Relaxed structures: InGaSSe

In InGaSSe, every In atom was replaced by K or Tl. Each began in the structure of InGaSSe, and the atoms and the lattice relaxed within its symmetry.

InGaSSe (P-6m2), relaxed in rVV10:
{"group": "P-6m2", "cell": {"a": 3.877, "c": 16.273}, "sites": [["Ga", "2h", "1/3", "2/3", 0.4235], ["In", "2g", 0, 0, 0.0867], ["S", "2g", 0, 0, 0.3632], ["Se", "2h", "1/3", "2/3", 0.1735]]}
